Relaxed structures: NaNCO

Films of NaNCO with (11-20) faces were cut to different thicknesses. Each has the bulk's composition, and bare surfaces. The in-plane lattice was held at the bulk's, and all atoms relaxed.

NaNCO (R3m), relaxed in LDA (GPAW):
{"group": "R3m", "cell": {"a": 3.462, "c": 14.954}, "sites": [["C", "3a", 0, 0, 0.0012], ["N", "3a", 0, 0, 0.9221], ["Na", "3a", 0, 0, 0.504], ["O", "3a", 0, 0, 0.0827]]}

The (11-20) surface of NaNCO (R3m), 3.5 Å film, relaxed in LDA (GPAW):
8
Lattice="5.3696 0.0024 0 -2.2372 5.5672 0 0 0 14.7355" pbc="T T F"
N -0.176 3.457 6.437
O 3.24 2.074 6.526
C 4.23 2.774 6.476
Na 0.398 5.564 6.889
Na 1.517 2.78 7.846
O 2.121 4.858 8.209
N 0.942 0.673 8.299
C 3.112 5.557 8.259

The (11-20) surface of NaNCO (R3m), 5.2 Å film, relaxed in LDA (GPAW):
12
Lattice="5.3696 0.0024 0 -2.2372 5.5672 0 0 0 16.471" pbc="T T F"
N -0.081 3.373 6.474
Na 2.587 0.009 6.616
C -1.089 2.756 6.562
O 3.248 2.124 6.657
C 5.282 0.014 8.236
N 0.982 0.518 8.236
Na 1.505 2.789 8.236
O 1.951 5.056 8.236
O 3.248 2.124 9.814
Na 2.587 0.009 9.855
C -1.089 2.756 9.909
N -0.081 3.373 9.997

The (11-20) surface of NaNCO (R3m), 6.9 Å film, relaxed in LDA (GPAW):
16
Lattice="5.3696 0.0024 0 -2.2372 5.5672 0 0 0 18.2066" pbc="T T F"
N -0.069 3.382 6.407
C -1.072 2.765 6.549
Na 2.619 0.005 6.692
O 3.273 2.132 6.702
Na 1.478 2.778 8.124
N 1.007 0.483 8.282
O 1.956 5.059 8.311
C 3.061 5.563 8.298
O 3.074 2.275 9.895
C 4.18 2.779 9.908
N -0.112 3.267 9.924
Na 0.36 5.562 10.082
Na 1.5 2.788 11.514
O 2.154 4.916 11.504
C -2.19 5.549 11.658
N 1.049 0.598 11.8
